Relaxed structures from a DFT study of interstitial Si in BN (F-43m)

They can include metastable forms and reference structures, such as a clean host or a free molecule. Learned potentials proposed many of the starting structures, and made any amorphous part.

A periodic cell (B64N64Si, charge +3, net moment 1 μB), relaxed in HSE06:
129
Lattice="-7.2194 0 7.2194 0 7.2194 7.2194 -7.2194 7.2194 0" pbc="T T T"
B -3.635 1.835 1.843
B -5.392 3.606 1.816
B -7.165 5.345 1.875
B -9.019 7.237 2.027
N -2.693 2.705 2.703
N -4.494 4.513 2.705
N -6.301 6.317 2.705
N -8.092 8.138 2.733
B -5.396 1.816 3.606
B -7.192 3.611 3.61
B -3.6 3.612 3.608
B -9.001 5.401 3.642
B -5.392 5.405 3.614
B -10.823 7.228 3.633
B -7.191 7.214 3.637
B -9.019 9.042 3.635
N -4.493 2.711 4.508
N -6.297 4.515 4.509
N -2.692 4.515 4.513
N -8.104 6.317 4.514
N -4.494 6.317 4.514
N -9.912 8.126 4.514
N -6.301 8.122 4.508
N -8.108 9.928 4.508
B -7.177 1.867 5.354
B -9.002 3.629 5.403
B -5.396 3.614 5.404
B -10.803 5.416 5.416
B -7.205 5.415 5.416
B -3.633 5.378 5.386
B -12.57 7.226 5.366
B -9.008 7.221 5.423
B -5.425 7.213 5.399
B -10.811 9.027 5.412
B -7.209 9.02 5.417
B -9.018 10.803 5.397
N -6.291 2.719 6.309
N -8.104 4.516 6.312
N -4.496 4.515 6.317
N -9.91 6.318 6.315
N -6.308 6.317 6.311
N -2.655 6.353 6.28
N -11.714 8.124 6.312
N -8.107 8.122 6.315
N -4.528 8.139 6.298
N -9.912 9.923 6.31
N -6.302 9.927 6.314
N -8.091 11.703 6.298
Si -7.13 0.044 7.173
B -9.003 1.912 7.179
B -10.809 3.619 7.219
B -7.197 3.628 7.212
B -12.571 5.378 7.22
B -9.007 5.419 7.219
B -5.433 5.402 7.211
B -10.803 7.221 7.218
B -7.213 7.219 7.219
B -3.821 7.236 7.208
B -9.008 9.016 7.218
B -5.425 9.04 7.226
B -12.571 9.072 7.213
B -10.822 10.805 7.211
B -7.19 10.8 7.225
B -9.014 12.408 7.203
B -2.205 6.845 7.589
N -8.099 2.722 8.116
N -9.911 4.514 8.119
N -6.305 4.513 8.118
N -11.714 6.317 8.119
N -8.108 6.318 8.118
N -4.544 6.314 8.123
N -9.91 8.122 8.118
N -6.308 8.126 8.12
N -2.656 8.155 8.085
N -11.702 9.94 8.119
N -8.103 9.921 8.12
N -4.494 9.923 8.12
N -9.919 11.688 8.123
N -6.301 11.731 8.12
N -13.441 8.206 8.196
N -8.148 13.503 8.153
B -9.013 3.625 9.023
B -10.806 5.414 9.025
B -7.212 5.418 9.02
B -9.007 7.22 9.019
B -5.434 7.229 9.037
B -10.804 9.022 9.022
B -7.204 9.023 9.025
B -12.616 10.839 9.021
B -9.001 10.795 9.038
B -10.821 12.633 9.025
B -12.572 7.218 9.059
B -14.413 9.077 9.054
N -8.111 4.513 9.923
N -9.91 6.317 9.923
N -6.306 6.319 9.924
N -11.702 8.121 9.937
N -8.104 8.125 9.921
N -4.496 8.121 9.922
N -13.519 9.944 9.935
N -9.909 9.925 9.923
N -6.296 9.929 9.922
N -11.71 11.739 9.917
N -8.106 11.723 9.933
N -9.92 13.534 9.967
B -9.012 5.415 10.814
B -10.809 7.219 10.82
B -7.197 7.227 10.81
B -12.614 9.027 10.832
B -9.002 9.036 10.81
B -14.425 10.834 10.824
B -10.809 10.832 10.825
B -12.616 12.636 10.818
N -8.098 6.321 11.715
N -9.918 8.135 11.705
N -6.291 8.129 11.718
N -11.714 9.93 11.725
N -8.1 9.949 11.708
N -13.518 11.721 11.712
N -9.909 11.733 11.729
N -11.702 13.537 11.716
B -9.003 7.26 12.527
B -10.813 9.042 12.616
B -12.613 10.825 12.63
B -14.411 12.603 12.58
N -8.15 8.218 13.439
N -13.439 13.459 13.449
N -9.919 9.951 13.521
N -11.702 11.719 13.534

A periodic cell (B64N64Si, charge +2), relaxed in HSE06:
129
Lattice="-7.2194 0 7.2194 0 7.2194 7.2194 -7.2194 7.2194 0" pbc="T T T"
B -1.821 1.873 0.14
B -7.131 7.184 0.141
B -3.601 1.825 1.834
B -5.388 3.616 1.797
B -7.18 5.404 1.835
B -9.001 7.223 1.852
N -2.689 2.721 2.718
N -4.489 4.515 2.699
N -6.283 6.316 2.718
N -8.094 8.13 2.722
B -5.365 1.818 3.577
B -7.187 3.64 3.577
B -3.588 3.622 3.607
B -8.999 5.42 3.617
B -5.383 5.416 3.608
B -10.804 7.225 3.618
B -7.189 7.222 3.62
B -9.002 9.035 3.62
N -4.492 2.715 4.511
N -6.29 4.513 4.511
N -2.674 4.534 4.503
N -8.096 6.319 4.512
N -4.471 6.331 4.502
N -9.905 8.128 4.512
N -6.286 8.127 4.51
N -8.097 9.938 4.51
Si -7.208 1.797 5.44
B -9.037 3.641 5.414
B -5.356 3.649 5.414
B -10.808 5.416 5.413
B -7.194 5.423 5.411
B -3.58 5.424 5.418
B -12.584 7.187 5.414
B -8.999 7.225 5.412
B -5.385 7.225 5.409
B -10.801 9.03 5.411
B -7.193 9.03 5.41
B -8.999 10.839 5.409
B -1.787 7.218 6.125
N -8.099 4.511 6.309
N -4.471 4.533 6.312
N -9.906 6.319 6.307
N -6.286 6.322 6.306
N -11.713 8.125 6.309
N -8.096 8.128 6.305
N -4.47 8.118 6.31
N -9.903 9.938 6.306
N -6.29 9.935 6.305
N -8.105 11.754 6.311
N -6.227 2.779 6.386
N -2.744 6.259 6.513
B -10.818 3.612 7.216
B -12.612 5.407 7.216
B -9.008 5.419 7.207
B -5.391 5.429 7.217
B -10.805 7.217 7.207
B -7.192 7.227 7.201
B -8.997 9.032 7.201
B -5.388 9.037 7.209
B -10.795 10.833 7.218
B -7.187 10.836 7.21
B -7.199 3.655 7.256
B -3.644 7.235 7.308
B -12.57 9.024 7.256
B -8.989 12.58 7.309
N -9.909 4.508 8.102
N -6.288 4.526 8.119
N -11.716 6.315 8.102
N -8.097 6.317 8.096
N -4.509 6.322 8.148
N -9.907 8.128 8.096
N -6.285 8.13 8.1
N -11.699 9.936 8.119
N -8.094 9.939 8.1
N -4.49 9.932 8.119
N -9.902 11.715 8.147
N -6.292 11.734 8.119
N -8.098 2.744 8.161
N -13.48 8.126 8.162
N -2.71 8.141 8.183
N -8.082 13.514 8.183
B -9.009 3.62 9.028
B -10.819 5.405 8.989
B -7.193 5.414 8.995
B -12.604 7.215 9.028
B -9.006 7.218 8.971
B -5.39 7.228 9.012
B -10.811 9.032 8.995
B -7.184 9.04 8.981
B -12.608 10.835 9.027
B -8.997 10.835 9.012
B -10.808 12.635 9.043
B -14.408 9.035 9.056
N -8.098 4.492 9.885
N -9.919 6.306 9.864
N -6.268 6.307 9.871
N -11.732 8.126 9.885
N -8.088 8.136 9.862
N -4.489 8.13 9.926
N -13.509 9.936 9.93
N -6.294 9.93 9.917
N -9.917 9.956 9.871
N -11.711 11.733 9.926
N -8.094 11.735 9.927
N -9.906 13.538 9.94
B -9.01 5.358 10.724
B -10.867 7.215 10.723
B -7.149 7.191 10.691
B -9.034 9.076 10.691
B -12.615 9.027 10.823
B -14.417 10.829 10.823
B -10.812 10.839 10.82
B -12.605 12.632 10.82
N -8.042 6.25 11.507
N -9.976 8.184 11.505
N -6.254 8.044 11.657
N -11.706 9.93 11.721
N -8.18 9.97 11.658
N -13.515 11.738 11.722
N -9.915 11.739 11.729
N -11.705 13.529 11.73
B -9.018 7.209 11.907
B -10.813 9.029 12.611
B -12.611 10.832 12.627
B -14.416 12.631 12.612
N -9.894 9.911 13.533
N -11.712 11.731 13.527
N -13.532 13.549 13.534
N -8.081 8.141 13.856

A periodic cell (B64N64Si, charge +1, net moment 1 μB), relaxed in HSE06:
129
Lattice="-7.2194 0 7.2194 0 7.2194 7.2194 -7.2194 7.2194 0" pbc="T T T"
B -1.813 0.077 1.765
N -2.706 2.713 2.693
N -4.514 4.511 2.692
N -6.301 6.345 2.729
N -8.125 8.137 2.698
B -5.398 1.803 3.596
B -1.806 1.814 3.6
B -3.605 3.612 3.598
B -5.404 5.409 3.616
B -7.231 7.234 3.619
B -3.614 7.207 3.604
B -5.429 9.013 3.609
B -7.206 3.569 3.66
N -4.502 2.711 4.499
N -6.31 4.508 4.512
N -2.704 4.519 4.496
N -8.13 6.312 4.509
N -4.513 6.306 4.508
N -9.92 8.12 4.494
N -6.329 8.116 4.51
N -8.126 9.927 4.501
B -5.386 0.014 5.382
B -7.203 1.826 5.389
B -3.602 1.804 5.397
B -5.401 3.611 5.41
B -1.803 3.622 5.381
B -7.219 5.41 5.416
B -3.596 5.42 5.404
B -9.029 7.218 5.411
B -5.419 7.211 5.411
B -7.229 9.015 5.403
B -3.617 9.019 5.411
N -2.707 6.4 6.224
N -8.044 11.751 6.198
N -6.305 2.716 6.3
N -8.123 4.51 6.307
N -4.498 4.507 6.322
N -9.928 6.315 6.307
N -6.316 6.31 6.311
N -11.719 8.128 6.296
N -8.126 8.116 6.309
N -4.52 8.117 6.309
N -9.925 9.93 6.317
N -6.321 9.906 6.293
B -1.581 5.764 6.944
B -7.141 0.145 7.144
B -9.019 1.828 7.194
B -5.412 1.804 7.207
B -7.214 3.612 7.208
B -9.024 5.414 7.211
B -5.41 5.405 7.215
B -10.828 7.219 7.204
B -7.22 7.211 7.213
B -3.604 7.228 7.2
B -9.036 9.003 7.212
B -5.414 9.013 7.209
B -10.918 10.739 7.226
B -7.198 10.802 7.164
B -9.066 11.905 7.874
N -6.251 11.666 8.03
N -8.066 13.832 7.98
N -8.119 2.713 8.107
N -9.928 4.513 8.109
N -6.316 4.507 8.114
N -11.733 6.316 8.106
N -8.122 6.314 8.113
N -4.496 6.297 8.109
N -9.935 8.11 8.116
N -6.312 8.114 8.111
N -2.719 8.15 8.099
N -13.502 8.162 8.103
N -11.781 9.869 8.121
N -8.136 9.897 8.122
N -4.506 9.919 8.107
N -10.195 11.444 8.349
Si -7.349 12.6 8.932
B -7.216 1.82 9.013
B -9.022 3.614 9.013
B -5.439 3.592 9.029
B -10.828 5.413 9.012
B -7.216 5.413 9.014
B -12.625 7.232 9.009
B -9.024 7.212 9.016
B -5.404 7.213 9.013
B -10.857 8.979 9.034
B -7.208 9.004 9.024
B -3.609 9.032 9.009
B -5.385 10.802 9.012
B -10.899 12.601 9.075
B -9.078 10.665 9.169
N -8.12 4.514 9.914
N -9.93 6.314 9.914
N -6.309 6.318 9.909
N -11.746 8.101 9.927
N -8.118 8.116 9.916
N -4.499 8.119 9.908
N -13.548 9.921 9.926
N -6.312 9.924 9.916
N -9.907 13.511 9.887
N -9.964 9.827 9.997
N -11.775 11.718 9.963
N -8.202 11.624 10.061
B -7.222 3.613 10.819
B -9.018 5.421 10.811
B -5.42 5.412 10.826
B -7.204 7.225 10.806
B -3.599 7.219 10.808
B -9.028 8.986 10.851
B -10.86 10.804 10.858
B -9.061 12.62 10.875
N -8.107 6.335 11.694
N -9.933 8.123 11.714
N -6.299 8.131 11.706
N -11.75 9.911 11.737
N -8.118 9.911 11.736
N -13.522 11.737 11.706
N -9.951 11.722 11.742
N -11.716 13.539 11.707
B -7.17 5.44 12.568
B -9.018 7.27 12.573
B -12.637 10.826 12.621
B -9.027 10.825 12.635
B -10.832 12.634 12.626
N -8.101 8.182 13.478
N -9.932 9.93 13.523
N -11.726 11.732 13.513
N -13.502 13.567 13.498
B -10.826 10.831 14.427
B -12.6 12.646 14.389

A periodic cell (B64N64Si), relaxed in HSE06:
129
Lattice="-7.2194 0 7.2194 0 7.2194 7.2194 -7.2194 7.2194 0" pbc="T T T"
B -1.835 0.163 1.834
B -3.628 1.835 1.809
B -3.614 5.409 1.801
N -2.712 2.722 2.712
N -4.513 4.508 2.702
N -6.331 6.327 2.689
N -8.126 8.172 2.733
B -1.807 1.813 3.616
B -7.219 3.581 3.639
B -3.611 3.617 3.616
B -5.427 5.414 3.592
B -1.806 5.411 3.616
B -7.226 7.216 3.601
B -3.618 7.21 3.598
B -5.421 9.01 3.602
B -7.222 10.821 3.609
N -4.507 2.703 4.507
N -6.311 4.508 4.505
N -2.699 4.512 4.523
N -8.126 6.305 4.503
N -4.516 6.309 4.501
N -9.928 8.105 4.497
N -6.321 8.103 4.497
N -8.123 9.896 4.49
B -7.206 1.839 5.387
B -5.397 3.618 5.408
B -7.216 5.407 5.406
B -3.6 5.426 5.414
B -9.025 7.203 5.406
B -5.421 7.21 5.402
B -10.829 9.001 5.405
B -7.216 8.991 5.399
B -9.018 10.77 5.388
B -5.416 10.808 5.406
B -7.231 12.6 5.421
N -2.765 6.509 6.227
N -8.052 11.539 6.236
N -6.301 2.724 6.302
N -8.121 4.51 6.307
N -4.487 4.512 6.319
N -9.928 6.305 6.308
N -6.311 6.304 6.307
N -11.733 8.108 6.305
N -8.119 8.092 6.304
N -4.536 8.138 6.303
N -9.931 9.881 6.306
N -6.289 9.859 6.291
B -7.166 0.181 7.17
B -5.4 1.814 7.212
B -9.03 1.851 7.202
B -7.21 3.617 7.209
B -9.025 5.408 7.213
B -5.4 5.406 7.211
B -1.825 6.109 7.193
B -10.832 7.205 7.212
B -7.213 7.199 7.214
B -3.66 7.298 7.213
B -9.022 8.976 7.218
B -5.415 9.007 7.212
B -7.18 10.73 7.186
B -10.858 10.754 7.228
B -8.787 11.934 7.519
N -6.201 11.635 8.033
N -8.12 2.724 8.114
N -9.93 4.51 8.115
N -6.309 4.51 8.115
N -11.734 6.307 8.11
N -8.12 6.303 8.116
N -4.488 6.305 8.103
N -9.933 8.092 8.118
N -6.302 8.091 8.118
N -13.496 8.18 8.109
N -2.753 8.2 8.122
N -8.109 9.828 8.132
N -11.753 9.888 8.116
N -4.507 9.917 8.116
N -8.127 14.006 8.071
N -10.029 11.491 8.213
Si -7.457 12.538 8.794
B -7.211 1.833 9.024
B -9.027 3.617 9.025
B -7.215 5.406 9.022
B -12.639 7.217 9.012
B -9.024 7.2 9.024
B -5.402 7.201 9.022
B -10.843 8.986 9.027
B -7.209 8.979 9.028
B -12.634 10.817 9.019
B -5.385 10.803 9.016
B -10.82 12.579 9.011
B -9.062 10.713 9.074
N -8.121 4.511 9.927
N -9.929 6.305 9.924
N -6.31 6.303 9.923
N -11.744 8.1 9.919
N -8.117 8.094 9.931
N -4.508 8.115 9.92
N -13.535 9.93 9.925
N -6.313 9.912 9.922
N -11.736 11.716 9.928
N -9.903 13.525 9.889
N -9.949 9.848 9.96
N -8.201 11.625 10.049
B -7.212 7.205 10.829
B -3.607 7.206 10.814
B -9.027 9.005 10.827
B -5.409 9.016 10.825
B -10.837 10.803 10.829
B -12.633 12.617 10.826
B -9.046 12.61 10.857
N -8.127 6.315 11.738
N -9.935 8.141 11.698
N -6.311 8.119 11.722
N -11.741 9.916 11.721
N -8.118 9.916 11.73
N -13.536 11.722 11.727
N -9.948 11.723 11.735
N -11.731 13.526 11.718
B -5.415 7.212 12.622
B -9.022 7.308 12.567
B -10.838 9.032 12.619
B -9.026 10.829 12.626
B -10.832 12.623 12.625
N -8.108 8.207 13.475
N -9.935 9.94 13.521
N -11.724 11.726 13.51
N -13.553 13.539 13.539
B -10.833 10.831 14.43
B -12.605 12.618 14.409

A periodic cell (B64N64Si, charge -2), relaxed in HSE06:
129
Lattice="-7.2194 0 7.2194 0 7.2194 7.2194 -7.2194 7.2194 0" pbc="T T T"
Si -0.29 0.176 0.186
B -0.296 1.519 1.522
B -5.418 3.629 1.804
B -7.235 5.39 1.857
B -9.073 7.211 1.87
N -2.712 2.709 2.708
N -4.511 4.519 2.714
N -6.312 6.33 2.72
N -8.169 8.094 2.758
B -5.417 1.806 3.626
B -7.222 3.62 3.621
B -3.617 3.611 3.611
B -9.032 5.419 3.629
B -5.412 5.427 3.617
B -10.824 7.217 3.615
B -7.223 7.238 3.62
B -9.015 9.023 3.619
N -4.51 2.717 4.516
N -6.312 4.522 4.52
N -2.727 4.508 4.507
N -8.119 6.322 4.524
N -4.51 6.327 4.519
N -9.919 8.132 4.517
N -6.316 8.133 4.517
N -8.121 9.916 4.505
B -0.217 5.2 5.214
B -7.228 1.854 5.39
B -9.03 3.625 5.421
B -5.411 3.617 5.427
B -10.819 5.422 5.422
B -7.22 5.421 5.423
B -3.609 5.42 5.422
B -9.02 7.23 5.421
B -5.418 7.234 5.416
B -12.45 7.286 5.435
B -7.218 9.032 5.41
B -10.787 9.058 5.423
B -9.053 10.789 5.412
N -6.309 2.72 6.328
N -8.118 4.524 6.322
N -4.51 4.52 6.327
N -9.91 6.329 6.328
N -6.317 6.324 6.324
N -2.705 6.328 6.328
N -8.115 8.13 6.326
N -4.521 8.133 6.318
N -11.614 8.213 6.321
N -9.924 9.929 6.322
N -6.318 9.935 6.321
N -8.215 11.629 6.31
N -12.941 6.484 6.466
B -9.063 1.86 7.217
B -10.824 3.615 7.219
B -7.22 3.617 7.239
B -9.019 5.42 7.231
B -5.417 5.415 7.236
B -10.782 7.249 7.248
B -7.216 7.227 7.229
B -3.628 7.229 7.231
B -12.573 9.048 7.247
B -9.013 9.039 7.23
B -5.418 9.037 7.224
B -10.831 10.831 7.24
B -7.227 10.837 7.21
B -9.052 12.59 7.248
B -12.458 5.442 7.279
N -8.164 2.759 8.095
N -9.919 4.518 8.132
N -6.314 4.517 8.132
N -8.115 6.326 8.131
N -4.521 6.318 8.133
N -9.894 8.143 8.143
N -6.318 8.132 8.131
N -2.763 8.128 8.13
N -8.114 9.938 8.136
N -4.522 9.941 8.127
N -11.705 9.954 8.138
N -9.955 11.713 8.14
N -6.315 11.766 8.112
N -11.619 6.322 8.21
N -13.363 8.18 8.18
N -8.275 13.376 8.326
B -9.014 3.617 9.024
B -7.216 5.408 9.034
B -9.012 7.229 9.04
B -5.417 7.223 9.039
B -10.823 9.041 9.043
B -7.217 9.037 9.038
B -3.629 9.03 9.03
B -9.027 10.833 9.044
B -10.789 5.424 9.057
B -12.576 7.246 9.051
B -12.641 10.817 9.069
B -10.844 12.631 9.053
N -8.121 4.507 9.916
N -9.923 6.322 9.93
N -6.317 6.321 9.936
N -8.113 8.135 9.939
N -4.521 8.129 9.939
N -9.924 9.939 9.94
N -6.314 9.938 9.934
N -11.725 11.749 9.945
N -11.705 8.138 9.955
N -13.467 9.976 9.975
N -8.117 11.713 9.965
N -9.968 13.53 9.964
B -9.049 5.411 10.794
B -10.831 7.238 10.833
B -7.221 7.21 10.84
B -9.026 9.042 10.836
B -12.643 9.067 10.819
B -14.392 10.788 10.789
B -10.834 10.844 10.848
B -12.637 12.637 10.851
N -8.207 6.311 11.637
N -9.953 8.138 11.715
N -8.116 9.965 11.714
N -13.545 11.697 11.697
N -9.919 11.743 11.744
N -11.687 13.55 11.71
N -6.308 8.119 11.757
N -11.724 9.942 11.752
B -9.048 7.244 12.594
B -10.842 9.049 12.634
B -12.638 10.849 12.639
N -8.259 8.317 13.375
B -14.211 13.402 13.424
N -9.965 9.961 13.532
N -11.691 11.713 13.55

A periodic cell (B64N64Si, charge -1, net moment 1 μB), relaxed in HSE06:
129
Lattice="-7.2194 0 7.2194 0 7.2194 7.2194 -7.2194 7.2194 0" pbc="T T T"
B -3.624 1.821 1.804
B -5.433 3.619 1.827
B -1.817 3.616 1.799
B -3.604 5.431 1.832
B -7.216 9.043 1.839
B -7.246 5.399 1.871
B -9.082 7.224 1.886
B -5.383 7.232 1.858
N -2.718 2.716 2.702
N -4.52 4.522 2.717
N -6.319 6.326 2.738
N -8.133 8.133 2.728
B -3.611 0.007 3.606
B -5.421 1.822 3.606
B -1.809 1.811 3.613
B -7.227 3.613 3.627
B -3.623 3.624 3.607
B -9.039 5.42 3.634
B -5.416 5.422 3.625
B -7.224 7.23 3.627
B -3.608 7.228 3.623
B -5.416 9.034 3.624
N -4.511 2.729 4.507
N -6.32 4.52 4.526
N -2.73 4.512 4.502
N -8.127 6.326 4.526
N -4.514 6.326 4.526
N -9.921 8.139 4.508
N -6.32 8.131 4.525
N -8.136 9.915 4.5
B -0.197 5.181 5.194
B -5.214 0.147 5.343
B -7.212 1.829 5.403
B -3.565 1.864 5.417
B -9.032 3.62 5.425
B -5.41 3.62 5.421
B -1.852 3.572 5.415
B -10.831 5.434 5.415
B -7.224 5.423 5.426
B -3.609 5.418 5.421
B -9.029 7.237 5.422
B -5.417 7.229 5.426
B -7.228 9.038 5.42
B -3.618 9.034 5.42
N -6.311 2.718 6.324
N -8.126 4.52 6.325
N -4.513 4.521 6.326
N -9.927 6.337 6.324
N -6.321 6.326 6.326
N -2.705 6.322 6.325
N -8.125 8.134 6.325
N -4.517 8.132 6.324
N -11.61 8.255 6.308
N -9.93 9.935 6.323
N -6.328 9.944 6.32
N -8.245 11.615 6.304
B -6.764 12.982 6.347
N -12.971 6.692 6.404
B -9.051 1.835 7.219
B -10.842 3.629 7.216
B -7.22 3.614 7.226
B -9.033 5.426 7.226
B -5.416 5.422 7.228
B -12.534 5.465 7.21
B -7.224 7.232 7.228
B -3.612 7.226 7.228
B -10.806 7.259 7.238
B -9.023 9.04 7.234
B -5.425 9.044 7.224
B -12.591 9.06 7.229
B -10.827 10.838 7.234
B -7.242 10.839 7.223
B -9.035 12.615 7.231
Si -7.229 14.377 7.237
N -8.127 2.712 8.123
N -9.934 4.522 8.123
N -6.319 4.518 8.125
N -8.126 6.327 8.125
N -4.517 6.324 8.129
N -9.911 8.142 8.143
N -6.323 8.134 8.127
N -2.722 8.134 8.131
N -11.72 9.949 8.139
N -8.128 9.929 8.142
N -4.525 9.944 8.123
N -9.946 11.728 8.142
N -11.675 6.339 8.201
N -13.482 8.201 8.226
N -6.344 11.719 8.191
N -8.26 13.503 8.315
B -7.228 5.418 9.026
B -9.023 7.23 9.039
B -5.42 7.231 9.03
B -10.822 9.037 9.045
B -7.225 9.034 9.04
B -12.634 10.834 9.034
B -9.031 10.833 9.045
B -10.84 12.636 9.042
N -8.137 4.507 9.902
N -9.935 6.324 9.926
N -6.322 6.322 9.923
N -8.121 8.129 9.938
N -4.518 8.137 9.923
N -13.542 9.921 9.921
N -9.929 9.934 9.945
N -6.322 9.931 9.942
N -11.736 11.735 9.931
N -11.719 8.136 9.959
N -8.137 11.723 9.971
N -9.962 13.545 9.964
B -7.224 3.58 10.787
B -9.055 5.42 10.798
B -5.43 5.415 10.825
B -7.221 7.21 10.838
B -9.025 9.029 10.841
B -10.836 10.837 10.844
N -13.554 11.657 11.625
N -8.182 6.301 11.656
N -9.937 8.127 11.733
N -6.303 8.145 11.722
N -11.737 9.934 11.74
N -8.123 9.941 11.737
N -9.93 11.739 11.744
N -11.699 13.553 11.691
B -9.03 7.206 12.613
B -12.66 10.855 12.63
N -8.184 8.204 13.478
N -9.944 9.945 13.543
N -11.715 11.742 13.524

A periodic cell (B64N64Si, charge +4), relaxed in DD-RSH-CAM:
129
Lattice="-7.2194 0 7.2194 0 7.2194 7.2194 -7.2194 7.2194 0" pbc="T T T"
B -5.393 3.601 1.824
B -3.662 1.861 1.863
B -7.117 5.314 1.905
B -9.034 7.229 1.971
N -2.7 2.706 2.705
N -4.497 4.51 2.708
N -6.3 6.315 2.704
N -8.106 8.129 2.724
B -5.393 1.818 3.605
B -7.188 3.609 3.611
B -3.606 3.609 3.612
B -9.001 5.41 3.634
B -5.394 5.398 3.619
B -10.816 7.227 3.625
B -7.202 7.214 3.635
B -9.022 9.035 3.636
N -4.498 2.707 4.511
N -6.301 4.51 4.513
N -2.7 4.514 4.512
N -8.106 6.316 4.514
N -4.501 6.313 4.511
N -9.913 8.123 4.513
N -6.306 8.119 4.508
N -8.112 9.926 4.51
B -7.126 1.897 5.322
B -9.003 3.633 5.41
B -5.394 3.615 5.403
B -10.798 5.414 5.415
B -7.207 5.417 5.419
B -3.66 5.359 5.361
B -12.556 7.22 5.365
B -9.009 7.221 5.424
B -5.43 7.212 5.404
B -10.807 9.025 5.413
B -7.213 9.019 5.419
B -9.022 10.803 5.403
N -6.302 2.705 6.315
N -8.106 4.513 6.314
N -4.501 4.512 6.314
N -9.91 6.316 6.316
N -6.309 6.316 6.314
N -2.693 6.33 6.329
N -11.712 8.121 6.315
N -8.108 8.121 6.316
N -4.528 8.129 6.308
N -9.913 9.923 6.313
N -6.306 9.928 6.316
N -8.104 11.712 6.308
B -9.037 1.972 7.232
B -10.817 3.624 7.228
B -7.202 3.635 7.216
B -12.556 5.365 7.223
B -9.008 5.421 7.221
B -5.43 5.404 7.213
Si -14.256 7.216 7.22
B -10.797 7.219 7.22
B -7.216 7.218 7.221
B -3.799 7.223 7.221
B -1.92 7.219 7.214
B -9.009 9.015 7.218
B -5.431 9.036 7.227
B -12.557 9.072 7.218
B -10.815 10.814 7.213
B -7.201 10.802 7.225
B -9.031 12.466 7.21
N -8.106 2.725 8.128
N -9.914 4.514 8.123
N -6.305 4.51 8.119
N -11.711 6.315 8.122
N -8.11 6.316 8.12
N -4.527 6.311 8.127
N -9.909 8.12 8.12
N -6.309 8.124 8.121
N -2.695 8.108 8.107
N -11.698 9.944 8.119
N -8.105 9.922 8.12
N -4.502 9.927 8.124
N -9.919 11.711 8.122
N -6.3 11.732 8.122
N -8.225 13.55 8.107
N -13.426 8.213 8.213
B -9.022 3.634 9.036
B -10.806 5.411 9.028
B -7.213 5.418 9.02
B -9.008 7.217 9.018
B -5.431 7.226 9.035
B -10.798 9.023 9.023
B -7.207 9.02 9.022
B -12.617 10.836 9.026
B -9.002 10.803 9.028
B -10.824 12.626 9.032
B -12.556 7.216 9.073
B -14.42 9.07 9.071
N -8.113 4.511 9.925
N -9.913 6.314 9.923
N -6.305 6.317 9.927
N -11.697 8.12 9.942
N -8.106 8.123 9.924
N -4.502 8.124 9.925
N -13.523 9.94 9.939
N -9.904 9.927 9.926
N -6.301 9.925 9.927
N -11.712 11.733 9.922
N -8.101 11.727 9.927
N -9.92 13.534 9.945
B -9.021 5.402 10.804
B -10.816 7.211 10.815
B -7.2 7.222 10.803
B -12.617 9.024 10.837
B -9.003 9.029 10.805
B -14.428 10.829 10.829
B -10.809 10.829 10.83
B -12.616 12.631 10.821
N -8.104 6.309 11.711
N -9.92 8.123 11.709
N -6.302 8.122 11.732
N -11.713 9.923 11.732
N -8.101 9.929 11.727
N -13.522 11.717 11.717
N -9.903 11.73 11.728
N -11.697 13.536 11.712
B -9.034 7.208 12.465
B -10.825 9.032 12.626
B -12.616 10.82 12.633
B -14.418 12.586 12.588
N -13.423 13.441 13.441
N -8.22 8.11 13.547
N -9.921 9.946 13.533
N -11.698 11.714 13.536
